Computed properties of TaNb3P4 (Pm)

This crystal was derived from TaNb3N4 (Pm; itself made from NbN by substitution) by replacing N by P.

Our DFT code relaxed the cell in PBE, with our DFT code's soft PAW datasets, plane waves to 420 eV, Gaussian smearing of 0.1 eV. That geometry also served for r2SCAN (VASP). A copy was also relaxed with the machine-learned potential MACE-MPA-0.

Computing times, on virtual CPUs of a shared Intel Xeon (Granite Rapids) server
Method | k-points | One run
PBE (our DFT code) | 5×9×5 | 89 s on 1 CPU
r2SCAN (VASP) | 5×9×5 | not given
MACE-MPA-0 | n/a | under 1 s on 1 CPU
One run is the wall time to compute the 8-atom cell from scratch, at fixed geometry with those k-points, plus any analysis of its bands, orbitals and charges, which differs between methods.

The density of states is a broadened average over interpolated bands, and can be 20% or more from the value at the Fermi level itself. The formation energy's elemental references include orthorhombic P.

Property | PBE | MACE-MPA-0 | r2SCAN
Formation energy (eV/atom) | −0.400 | −0.451 | n/a
Volume per atom (Å³) | 17.23 | 16.94 | n/a
Bulk modulus (GPa) | n/a | 73 | n/a
Density of states at E_F (states/eV per atom) | 0.69 | n/a | 0.62
Highest phonon at Γ (cm⁻¹) | 424 | 354 | n/a

It has no band gap in PBE, and the states at the Fermi level are mainly Nb d and Ta d.

At 0 K, PBE finds no imaginary vibration at the zone centre.

The crystal is monoclinic (Pm). Its primitive cell in POSCAR format:
TaNb3P4
1.0
0 6.5624 -0.5887
-3.3366 0 0
0 -0.6425 6.3516
P Nb Ta
4 3 1
Direct
0.3421 0 0.5075
0.2547 0.5 0.8376
0.6893 0.5 0.2356
0.6422 0 0.9049
0.361 0 0.122
0.066 0.5 0.4463
0.7215 0 0.5452
0.9232 0.5 0.9409